Relaxed structures: InGa2NAs2

In InGa2NAs2, every Ga atom was replaced by B or Al. Each began in the structure of InGa2NAs2, and the atoms and the lattice relaxed within its symmetry.

InGa2NAs2 (P3m1), unstable to distortion according to a learned potential, relaxed in r2SCAN (VASP):
{"group": "P3m1", "cell": {"a": 3.847, "c": 19.261}, "sites": [["As", "1a", 0, 0, 0.3878], ["As", "1a", 0, 0, 0.8876], ["As", "1c", "2/3", "1/3", 0.1898], ["As", "1c", "2/3", "1/3", 0.7158], ["Ga", "1a", 0, 0, 0.0151], ["Ga", "1a", 0, 0, 0.5146], ["Ga", "1b", "1/3", "2/3", 0.1416], ["Ga", "1c", "2/3", "1/3", 0.8418], ["In", "1b", "1/3", "2/3", 0.6513], ["In", "1c", "2/3", "1/3", 0.3245], ["N", "1b", "1/3", "2/3", 0.0406], ["N", "1b", "1/3", "2/3", 0.5395]]}

InGa2NAs2 (P3m1), unstable to distortion according to a learned potential, relaxed in PBEsol (VASP):
{"group": "P3m1", "cell": {"a": 3.822, "c": 19.333}, "sites": [["As", "1a", 0, 0, 0.3884], ["As", "1a", 0, 0, 0.8883], ["As", "1c", "2/3", "1/3", 0.1897], ["As", "1c", "2/3", "1/3", 0.7162], ["Ga", "1a", 0, 0, 0.0159], ["Ga", "1a", 0, 0, 0.516], ["Ga", "1b", "1/3", "2/3", 0.1404], ["Ga", "1c", "2/3", "1/3", 0.8418], ["In", "1b", "1/3", "2/3", 0.6504], ["In", "1c", "2/3", "1/3", 0.3232], ["N", "1b", "1/3", "2/3", 0.0403], ["N", "1b", "1/3", "2/3", 0.5393]]}

InB2NAs2 (P3m1), unstable to distortion according to a learned potential, relaxed in PBEsol (VASP):
{"group": "P3m1", "cell": {"a": 2.942, "c": 22.159}, "sites": [["As", "1a", 0, 0, 0.4162], ["As", "1a", 0, 0, 0.915], ["As", "1c", "2/3", "1/3", 0.1493], ["As", "1c", "2/3", "1/3", 0.7818], ["B", "1a", 0, 0, 0.0089], ["B", "1a", 0, 0, 0.5152], ["B", "1b", "1/3", "2/3", 0.0999], ["B", "1c", "2/3", "1/3", 0.8732], ["In", "1b", "1/3", "2/3", 0.6369], ["In", "1c", "2/3", "1/3", 0.2909], ["N", "1b", "1/3", "2/3", 0.0307], ["N", "1b", "1/3", "2/3", 0.532]]}

InAl2NAs2 (P3m1), unstable to distortion according to a learned potential, relaxed in r2SCAN (VASP):
{"group": "P3m1", "cell": {"a": 3.799, "c": 19.23}, "sites": [["Al", "1a", 0, 0, 0.0168], ["Al", "1a", 0, 0, 0.515], ["Al", "1b", "1/3", "2/3", 0.139], ["Al", "1c", "2/3", "1/3", 0.8423], ["As", "1a", 0, 0, 0.3885], ["As", "1a", 0, 0, 0.8902], ["As", "1c", "2/3", "1/3", 0.1889], ["As", "1c", "2/3", "1/3", 0.7161], ["In", "1b", "1/3", "2/3", 0.6508], ["In", "1c", "2/3", "1/3", 0.3236], ["N", "1b", "1/3", "2/3", 0.0415], ["N", "1b", "1/3", "2/3", 0.5374]]}

InAl2NAs2 (P3m1), unstable to distortion according to a learned potential, relaxed in PBEsol (VASP):
{"group": "P3m1", "cell": {"a": 3.78, "c": 19.31}, "sites": [["Al", "1a", 0, 0, 0.0178], ["Al", "1a", 0, 0, 0.5162], ["Al", "1b", "1/3", "2/3", 0.1382], ["Al", "1c", "2/3", "1/3", 0.8422], ["As", "1a", 0, 0, 0.389], ["As", "1a", 0, 0, 0.891], ["As", "1c", "2/3", "1/3", 0.1893], ["As", "1c", "2/3", "1/3", 0.7159], ["In", "1b", "1/3", "2/3", 0.6495], ["In", "1c", "2/3", "1/3", 0.3229], ["N", "1b", "1/3", "2/3", 0.0409], ["N", "1b", "1/3", "2/3", 0.537]]}

InAl2NAs2 (P3m1), held on the lattice of InGa2NAs2, relaxed in r2SCAN (VASP):
{"group": "P3m1", "cell": {"a": 3.847, "c": 19.261}, "sites": [["Al", "1a", 0, 0, 0.0167], ["Al", "1a", 0, 0, 0.5148], ["Al", "1b", "1/3", "2/3", 0.1394], ["Al", "1c", "2/3", "1/3", 0.8424], ["As", "1a", 0, 0, 0.3878], ["As", "1a", 0, 0, 0.8896], ["As", "1c", "2/3", "1/3", 0.1886], ["As", "1c", "2/3", "1/3", 0.7156], ["In", "1b", "1/3", "2/3", 0.6513], ["In", "1c", "2/3", "1/3", 0.3242], ["N", "1b", "1/3", "2/3", 0.0418], ["N", "1b", "1/3", "2/3", 0.5377]]}

InAl2NAs2 (P3m1), held on the lattice of InGa2NAs2, relaxed in PBEsol (VASP):
{"group": "P3m1", "cell": {"a": 3.822, "c": 19.333}, "sites": [["Al", "1a", 0, 0, 0.0177], ["Al", "1a", 0, 0, 0.516], ["Al", "1b", "1/3", "2/3", 0.1387], ["Al", "1c", "2/3", "1/3", 0.8423], ["As", "1a", 0, 0, 0.3884], ["As", "1a", 0, 0, 0.8904], ["As", "1c", "2/3", "1/3", 0.1891], ["As", "1c", "2/3", "1/3", 0.7154], ["In", "1b", "1/3", "2/3", 0.6501], ["In", "1c", "2/3", "1/3", 0.3234], ["N", "1b", "1/3", "2/3", 0.0413], ["N", "1b", "1/3", "2/3", 0.5373]]}
